Crystal record: TiCr2MoN4 (P3m1)

TiCr2MoN4 was derived from TiW2MoN4 (P3m1; itself made from MoN by substitution) by replacing W by Cr.

Structure relaxed by PBE in the program VASP. Relaxed separately: the machine-learned potential MACE-MPA-0.

Computing times, on virtual CPUs of a shared server
Method | k-points | One run
PBE (VASP) | 15×15×3 | 96 s on 4 CPUs
r2SCAN (VASP) | 15×15×3 | 5.2 min on 4 CPUs
MACE-MPA-0 | n/a | under 1 s on 1 CPU
One run is the wall time to compute the 8-atom cell from scratch, at fixed geometry with those k-points, plus any analysis of its bands, orbitals and charges, which differs between methods.

The density of states is a broadened average over interpolated bands, and can be 20% or more from the value at the Fermi level itself. The properties listed below are for a state without spin. A further run found that under PBE a magnetic state lies lower, so the missing moment comes from the set-up and isn't that functional's prediction.

Trigonal, P3m1 (No. 156), with a = 2.781 Å, c = 10.764 Å
N 1b (1/3, 2/3, 0.3719), 1c (2/3, 1/3, 0.6435), 1c (2/3, 1/3, 0.8748), 1b (1/3, 2/3, 0.1098)
Ti 1a (0, 0, 0.2418)
Mo 1a (0, 0, 0.5036)
Cr 1a (0, 0, 0.7590), 1a (0, 0, 0.9955)

Method | Formation energy (eV/atom) | Volume per atom (Å³) | Bulk modulus (GPa) | Density of states at E_F (states/eV per atom)
PBE | −0.703 | 9.01 | n/a | 0.55
MACE-MPA-0 | −0.702 | 9.13 | 307 | n/a

It has no band gap in PBE.

At 0 K, MACE-MPA-0 finds no imaginary vibration in a supercell of 32 atoms.